Crystal record: CaAgCu4 (F-43m)

The starting structure is a calculated one from the Alexandria database (agm003204326).

Method
Our DFT code relaxed the cell in r2SCAN, with our DFT code's soft PAW datasets, plane waves to 500 eV, Gaussian smearing of 0.1 eV. A copy was also relaxed with PBEsol (our DFT code).

Computing times, on virtual CPUs of a shared Intel Xeon server
Method | k-points | One run
r2SCAN (our DFT code) | 10×10×10 | 83 s on 1 CPU
PBEsol (our DFT code) | 10×10×10 | 39 s on 1 CPU
MS2 (GPAW) | 10×10×10 | not given
HSE06 (our DFT code) | 8×8×8 | 74 s on 8 CPUs
HISS+SOC (our DFT code) | 8×8×8 | 5.3 min on 16 CPUs
One run is the wall time to compute the 6-atom cell from scratch, at fixed geometry with those k-points, plus any analysis of its bands, orbitals and charges, which differs between methods.

The plasma energy is the unscreened one, from the bands' slopes on the Fermi surface, which was sampled on a fine grid of its own, and not on the k-mesh. It is not the plasmon's energy, which is shifted by transitions between bands. Among metals that have been measured, Drude fits to optical data mostly come within 10% of such values for simple and noble metals. They are up to about 40% lower for transition metals and their compounds, and lower still for strongly correlated ones. The resistivity is only the part that phonons cause in a perfect, ordered crystal, by the Boltzmann equation with harmonic phonons and no thermal expansion. In tests, half of 74 compounds measured 1.1 to 2 times r2SCAN's value, or 1.2 to 2.1 times PBEsol's, in part from their defects. A quarter measured more, carbides often several times as much, and a few about a third less than was computed.

Structure
data_CaAgCu4
_symmetry_space_group_name_H-M 'F-43m'
_symmetry_Int_Tables_number 216
_cell_length_a 7.11
_cell_length_b 7.11
_cell_length_c 7.11
_cell_angle_alpha 90
_cell_angle_beta 90
_cell_angle_gamma 90
loop_
_atom_site_label
_atom_site_fract_x
_atom_site_fract_y
_atom_site_fract_z
Ca1 0 0 0
Cu1 0.1241 0.1241 0.6241
Ag1 0.25 0.25 0.25

Properties
Property | r2SCAN | PBEsol
Formation energy (eV/atom) | −0.105 | −0.114
Volume per atom (Å³) | 14.97 | 14.63
Resistivity from phonons at 300 K (mean over directions), in μΩ cm | 10.2 | 9.9
Drude plasma energy (mean over directions), in eV | 5.38 | 5.21

It has no band gap in r2SCAN. It has none in HSE06 or HISS+SOC either.

Stability
At 0 K, r2SCAN finds no imaginary vibration in a supercell of 48 atoms.